Relaxed structures: ScTe

In ScTe, one Sc atom in 16 was replaced by Cu, Sb or Au. All runs used one cell of 32 atoms, in which the atoms and the lattice relaxed.

Cu substituting for Sc in ScTe (P63/mmc), 1 in 16, relaxed in r2SCAN:
{"group": "P3m1", "cell": {"a": 8.264, "c": 13.759}, "sites": [["Cu", "1a", 0, 0, 0.6867], ["Sc", "1a", 0, 0, 0.882], ["Sc", "1c", "2/3", "1/3", 0.1184], ["Sc", "1c", "2/3", "1/3", 0.3815], ["Sc", "3d", 0.0051, 0.5025, 0.8779], ["Sc", "3d", 0.1644, 0.3287, 0.1174], ["Sc", "3d", 0.1699, 0.3398, 0.3776], ["Sc", "3d", 0.5035, 0.0071, 0.6134], ["Te", "1a", 0, 0, 0.249], ["Te", "1b", "1/3", "2/3", 0.0013], ["Te", "1b", "1/3", "2/3", 0.4999], ["Te", "1c", "2/3", "1/3", 0.7485], ["Te", "3d", 0.1706, 0.3413, 0.7463], ["Te", "3d", 0.3209, 0.1604, 0.4995], ["Te", "3d", 0.3355, 0.1677, 0.9974], ["Te", "3d", 0.5009, 0.0017, 0.248]]}

Cu substituting for Sc in ScTe (P63/mmc), 1 in 16, relaxed in PBEsol:
{"group": "P3m1", "cell": {"a": 8.124, "c": 13.602}, "sites": [["Cu", "1a", 0, 0, 0.6768], ["Sc", "1a", 0, 0, 0.8787], ["Sc", "1c", "2/3", "1/3", 0.1171], ["Sc", "1c", "2/3", "1/3", 0.3859], ["Sc", "3d", 0.0129, 0.5064, 0.8783], ["Sc", "3d", 0.1613, 0.3227, 0.1174], ["Sc", "3d", 0.1735, 0.347, 0.3782], ["Sc", "3d", 0.5078, 0.0155, 0.613], ["Te", "1a", 0, 0, 0.2523], ["Te", "1b", "1/3", "2/3", 0.0065], ["Te", "1b", "1/3", "2/3", 0.5055], ["Te", "1c", "2/3", "1/3", 0.752], ["Te", "3d", 0.1705, 0.3411, 0.7444], ["Te", "3d", 0.3117, 0.1559, 0.5006], ["Te", "3d", 0.3359, 0.168, 0.9952], ["Te", "3d", 0.5018, 0.0037, 0.2478]]}

Cu substituting for Sc in ScTe (P63/mmc), 1 in 16, relaxed in HSE06:
{"group": "P3m1", "cell": {"a": 8.204, "c": 13.716}, "sites": [["Cu", "1a", 0, 0, 0.6756], ["Sc", "1a", 0, 0, 0.881], ["Sc", "1c", "2/3", "1/3", 0.1187], ["Sc", "1c", "2/3", "1/3", 0.3819], ["Sc", "3d", 0.0211, 0.5106, 0.8784], ["Sc", "3d", 0.1573, 0.3147, 0.1174], ["Sc", "3d", 0.1783, 0.3567, 0.3788], ["Sc", "3d", 0.5096, 0.0192, 0.6135], ["Te", "1a", 0, 0, 0.2551], ["Te", "1b", "1/3", "2/3", 0.012], ["Te", "1b", "1/3", "2/3", 0.5111], ["Te", "1c", "2/3", "1/3", 0.7541], ["Te", "3d", 0.1702, 0.3403, 0.7448], ["Te", "3d", 0.3168, 0.1584, 0.497], ["Te", "3d", 0.3391, 0.1696, 0.9937], ["Te", "3d", 0.5009, 0.0018, 0.2465]]}

Sb substituting for Sc in ScTe (P63/mmc), 1 in 16, relaxed in r2SCAN:
{"group": "P3m1", "cell": {"a": 8.341, "c": 13.854}, "sites": [["Sb", "1a", 0, 0, 0.6695], ["Sc", "1a", 0, 0, 0.8736], ["Sc", "1c", "2/3", "1/3", 0.1191], ["Sc", "1c", "2/3", "1/3", 0.3718], ["Sc", "3d", 0.1685, 0.337, 0.376], ["Sc", "3d", 0.1703, 0.3405, 0.1197], ["Sc", "3d", 0.5008, 0.0016, 0.6139], ["Sc", "3d", 0.5029, 0.0057, 0.885], ["Te", "1a", 0, 0, 0.2472], ["Te", "1b", "1/3", "2/3", 0.4964], ["Te", "1b", "1/3", "2/3", 0.9996], ["Te", "1c", "2/3", "1/3", 0.7479], ["Te", "3d", 0.0003, 0.5001, 0.2473], ["Te", "3d", 0.1855, 0.371, 0.7551], ["Te", "3d", 0.3279, 0.164, 0.0015], ["Te", "3d", 0.3338, 0.1669, 0.4931]]}

Sb substituting for Sc in ScTe (P63/mmc), 1 in 16, relaxed in PBEsol:
{"group": "P3m1", "cell": {"a": 8.169, "c": 13.762}, "sites": [["Sb", "1a", 0, 0, 0.6651], ["Sc", "1a", 0, 0, 0.875], ["Sc", "1c", "2/3", "1/3", 0.1161], ["Sc", "1c", "2/3", "1/3", 0.3764], ["Sc", "3d", 0.0038, 0.5019, 0.6134], ["Sc", "3d", 0.1652, 0.3303, 0.3753], ["Sc", "3d", 0.1757, 0.3515, 0.119], ["Sc", "3d", 0.5103, 0.0207, 0.8854], ["Te", "1a", 0, 0, 0.2434], ["Te", "1b", "1/3", "2/3", 0.4921], ["Te", "1b", "1/3", "2/3", 0.9902], ["Te", "1c", "2/3", "1/3", 0.7442], ["Te", "3d", 0.1848, 0.3697, 0.7568], ["Te", "3d", 0.3238, 0.1619, 0.0044], ["Te", "3d", 0.328, 0.164, 0.4963], ["Te", "3d", 0.5012, 0.0023, 0.2487]]}

Sb substituting for Sc in ScTe (P63/mmc), 1 in 16, relaxed in HSE06:
{"group": "P3m1", "cell": {"a": 8.262, "c": 13.829}, "sites": [["Sb", "1a", 0, 0, 0.6694], ["Sc", "1a", 0, 0, 0.872], ["Sc", "1c", "2/3", "1/3", 0.1174], ["Sc", "1c", "2/3", "1/3", 0.3727], ["Sc", "3d", 0.0183, 0.5092, 0.614], ["Sc", "3d", 0.1615, 0.3229, 0.3757], ["Sc", "3d", 0.1802, 0.3603, 0.119], ["Sc", "3d", 0.5134, 0.0267, 0.885], ["Te", "1a", 0, 0, 0.2416], ["Te", "1b", "1/3", "2/3", 0.485], ["Te", "1b", "1/3", "2/3", 0.9851], ["Te", "1c", "2/3", "1/3", 0.7415], ["Te", "3d", 0.1851, 0.3702, 0.758], ["Te", "3d", 0.3219, 0.161, 0.006], ["Te", "3d", 0.3352, 0.1676, 0.4978], ["Te", "3d", 0.5002, 0.0005, 0.2496]]}

Au substituting for Sc in ScTe (P63/mmc), 1 in 16, relaxed in r2SCAN:
{"group": "P3m1", "cell": {"a": 8.317, "c": 13.728}, "sites": [["Au", "1a", 0, 0, 0.6716], ["Sc", "1a", 0, 0, 0.8736], ["Sc", "1c", "2/3", "1/3", 0.1188], ["Sc", "1c", "2/3", "1/3", 0.379], ["Sc", "3d", 0.002, 0.501, 0.6146], ["Sc", "3d", 0.0021, 0.5011, 0.8797], ["Sc", "3d", 0.1669, 0.3339, 0.1192], ["Sc", "3d", 0.1679, 0.3357, 0.3768], ["Te", "1a", 0, 0, 0.2481], ["Te", "1b", "1/3", "2/3", 0.0013], ["Te", "1b", "1/3", "2/3", 0.4953], ["Te", "1c", "2/3", "1/3", 0.7472], ["Te", "3d", 0.1783, 0.3565, 0.7509], ["Te", "3d", 0.3246, 0.1623, 0.5001], ["Te", "3d", 0.3308, 0.1654, 0.9986], ["Te", "3d", 0.5011, 0.0023, 0.2485]]}

Au substituting for Sc in ScTe (P63/mmc), 1 in 16, relaxed in PBEsol:
{"group": "P3m1", "cell": {"a": 8.157, "c": 13.632}, "sites": [["Au", "1a", 0, 0, 0.6698], ["Sc", "1a", 0, 0, 0.8753], ["Sc", "1c", "2/3", "1/3", 0.1161], ["Sc", "1c", "2/3", "1/3", 0.384], ["Sc", "3d", 0.0034, 0.5017, 0.6132], ["Sc", "3d", 0.1663, 0.3325, 0.3764], ["Sc", "3d", 0.1707, 0.3414, 0.1186], ["Sc", "3d", 0.5037, 0.0075, 0.8803], ["Te", "1a", 0, 0, 0.2454], ["Te", "1b", "1/3", "2/3", 0.4929], ["Te", "1b", "1/3", "2/3", 0.9952], ["Te", "1c", "2/3", "1/3", 0.7445], ["Te", "3d", 0.1783, 0.3567, 0.7514], ["Te", "3d", 0.3168, 0.1584, 0.5026], ["Te", "3d", 0.3283, 0.1641, 0.0004], ["Te", "3d", 0.5024, 0.0047, 0.2494]]}

Au substituting for Sc in ScTe (P63/mmc), 1 in 16, relaxed in HSE06:
{"group": "P3m1", "cell": {"a": 8.234, "c": 13.745}, "sites": [["Au", "1a", 0, 0, 0.6716], ["Sc", "1a", 0, 0, 0.8759], ["Sc", "1c", "2/3", "1/3", 0.1166], ["Sc", "1c", "2/3", "1/3", 0.3811], ["Sc", "3d", 0.0103, 0.5052, 0.6134], ["Sc", "3d", 0.1661, 0.3322, 0.3766], ["Sc", "3d", 0.1712, 0.3424, 0.119], ["Sc", "3d", 0.5045, 0.0089, 0.8802], ["Te", "1a", 0, 0, 0.2453], ["Te", "1b", "1/3", "2/3", 0.4907], ["Te", "1b", "1/3", "2/3", 0.9946], ["Te", "1c", "2/3", "1/3", 0.7435], ["Te", "3d", 0.178, 0.356, 0.7525], ["Te", "3d", 0.3224, 0.1612, 0.5019], ["Te", "3d", 0.3283, 0.1642, 0.0007], ["Te", "3d", 0.5018, 0.0036, 0.2493]]}
